Crystal record: TaIrCoNi (I-4m2)

TaIrCoNi was modelled from TaIrPtNi (I-4m2) by replacing Pt by Co.

How was it computed?
Structure relaxed by r2SCAN in our DFT code. Also run on that structure: PBEsol+SOC (VASP). Relaxed separately: the hybrid HSE06 (our DFT code) and PBEsol (our DFT code).

Computing times, on virtual CPUs of a shared Intel Xeon server
Method | k-points | One run
r2SCAN (our DFT code) | 13×13×13 | 2.8 min on 2 CPUs
PBEsol (our DFT code) | 13×13×13 | 3 min on 1 CPU
PBEsol+SOC (VASP) | 13×13×13 | not given
r2SCAN+rVV10 (VASP) | 13×13×13 | not given
HSE06 (our DFT code) | 11×11×11 | 2.3 min on 12 CPUs
One run is the wall time to compute the 4-atom cell from scratch, at fixed geometry with those k-points, plus any analysis of its bands, orbitals and charges, which differs between methods.

r2SCAN tends to overstate a metal's moments. The Fermi velocity is from interpolated bands, which at times puts it 10 to 20% too low. HSE06 tends to make a metal's bands too wide and its moments too large, so a GGA is often nearer to measurement. The density of states is a broadened average over interpolated bands, and can be 20% or more from the value at the Fermi level itself. The spins were started parallel, and another order may lie lower.

What does the calculation predict?
Property | r2SCAN | HSE06 | PBEsol | PBEsol+SOC
Formation energy (eV/atom) | −0.316 | −0.412 | −0.346 | n/a
Spin moment per atom (μB) | 0.43 | 0.50 | 0.21 | 0.25
Volume per atom (Å³) | 13.35 | 13.50 | 12.98 | n/a
Bulk modulus (GPa) | n/a | n/a | 275 | n/a
Density of states at E_F (states/eV per atom) | 0.69 | 0.31 | 1.14 | 1.15
Shear modulus (GPa) | n/a | n/a | 109 | n/a
Debye temperature from elasticity (K) | n/a | n/a | 374 | n/a
Highest phonon at Γ (cm⁻¹) | 203 | 218 | 204 | n/a
Mean Fermi velocity (10⁵ m/s) | 3.1 | n/a | 2.6 | n/a

It has no band gap in r2SCAN. It has none in HSE06 either.

What is known of its stability?
At 0 K, r2SCAN finds no imaginary vibration at the zone centre, though HSE06 finds it unstable, with imaginary vibration at the zone centre (down to 74i cm⁻¹).

Where are the atoms?
The crystal is tetragonal (I-4m2). Its primitive cell in extended XYZ format, in Å:
4
Lattice="-1.858 1.858 3.8667 1.858 -1.858 3.8667 1.858 1.858 -3.8667" pbc="T T T"
Ni 0 0 3.867
Ta 0 0 0
Ir 1.858 0 1.933
Co 0 1.858 1.933